Relaxed structures: Mg3O2S

In Mg3O2S, every S atom was replaced by Se or Te. Each began in the structure of Mg3O2S, and the atoms and the lattice relaxed within its symmetry.

Mg3O2S (P-3m1), relaxed in PBE (VASP):
{"group": "P-3m1", "cell": {"a": 3.242, "c": 8.01}, "sites": [["Mg", "1a", 0, 0, 0], ["Mg", "2d", "1/3", "2/3", 0.7006], ["O", "2d", "1/3", "2/3", 0.1488], ["S", "1b", 0, 0, 0.5]]}

Mg3O2S (P-3m1), relaxed in revPBE (GPAW):
{"group": "P-3m1", "cell": {"a": 3.272, "c": 8.082}, "sites": [["Mg", "1a", 0, 0, 0], ["Mg", "2d", "1/3", "2/3", 0.6999], ["O", "2d", "1/3", "2/3", 0.1492], ["S", "1b", 0, 0, 0.5]]}

Mg3O2S (P-3m1), relaxed in revTPSS (VASP):
{"group": "P-3m1", "cell": {"a": 3.232, "c": 7.972}, "sites": [["Mg", "1a", 0, 0, 0], ["Mg", "2d", "1/3", "2/3", 0.7012], ["O", "2d", "1/3", "2/3", 0.1485], ["S", "1b", 0, 0, 0.5]]}

Mg3O2S (P-3m1), relaxed in WC (SIESTA):
{"group": "P-3m1", "cell": {"a": 3.237, "c": 8.015}, "sites": [["Mg", "1a", 0, 0, 0], ["Mg", "2d", "1/3", "2/3", 0.701], ["O", "2d", "1/3", "2/3", 0.1485], ["S", "1b", 0, 0, 0.5]]}

Mg3O2Se (P-3m1), relaxed in PBE (VASP):
{"group": "P-3m1", "cell": {"a": 3.307, "c": 8.269}, "sites": [["Mg", "1a", 0, 0, 0], ["Mg", "2d", "1/3", "2/3", 0.7127], ["O", "2d", "1/3", "2/3", 0.1442], ["Se", "1b", 0, 0, 0.5]]}

Mg3O2Se (P-3m1), relaxed in revTPSS (VASP):
{"group": "P-3m1", "cell": {"a": 3.296, "c": 8.21}, "sites": [["Mg", "1a", 0, 0, 0], ["Mg", "2d", "1/3", "2/3", 0.7127], ["O", "2d", "1/3", "2/3", 0.144], ["Se", "1b", 0, 0, 0.5]]}

Mg3O2Se (P-3m1), relaxed in WC (SIESTA):
{"group": "P-3m1", "cell": {"a": 3.304, "c": 8.27}, "sites": [["Mg", "1a", 0, 0, 0], ["Mg", "2d", "1/3", "2/3", 0.7134], ["O", "2d", "1/3", "2/3", 0.1439], ["Se", "1b", 0, 0, 0.5]]}

Mg3O2Te (P-3m1), unstable to distortion according to a learned potential, relaxed in revPBE (GPAW):
{"group": "P-3m1", "cell": {"a": 3.39, "c": 9.089}, "sites": [["Mg", "1a", 0, 0, 0], ["Mg", "2d", "1/3", "2/3", 0.7404], ["O", "2d", "1/3", "2/3", 0.1369], ["Te", "1b", 0, 0, 0.5]]}

Mg3O2Te (P-3m1), unstable to distortion according to a learned potential, relaxed in revTPSS (VASP):
{"group": "P-3m1", "cell": {"a": 3.345, "c": 8.949}, "sites": [["Mg", "1a", 0, 0, 0], ["Mg", "2d", "1/3", "2/3", 0.741], ["O", "2d", "1/3", "2/3", 0.136], ["Te", "1b", 0, 0, 0.5]]}

Mg3O2Se (P-3m1), held on the lattice of Mg3O2S, relaxed in PBE (VASP):
{"group": "P-3m1", "cell": {"a": 3.242, "c": 8.01}, "sites": [["Mg", "1a", 0, 0, 0], ["Mg", "2d", "1/3", "2/3", 0.7135], ["O", "2d", "1/3", "2/3", 0.1435], ["Se", "1b", 0, 0, 0.5]]}

Mg3O2Se (P-3m1), held on the lattice of Mg3O2S, relaxed in revTPSS (VASP):
{"group": "P-3m1", "cell": {"a": 3.232, "c": 7.972}, "sites": [["Mg", "1a", 0, 0, 0], ["Mg", "2d", "1/3", "2/3", 0.7135], ["O", "2d", "1/3", "2/3", 0.1433], ["Se", "1b", 0, 0, 0.5]]}
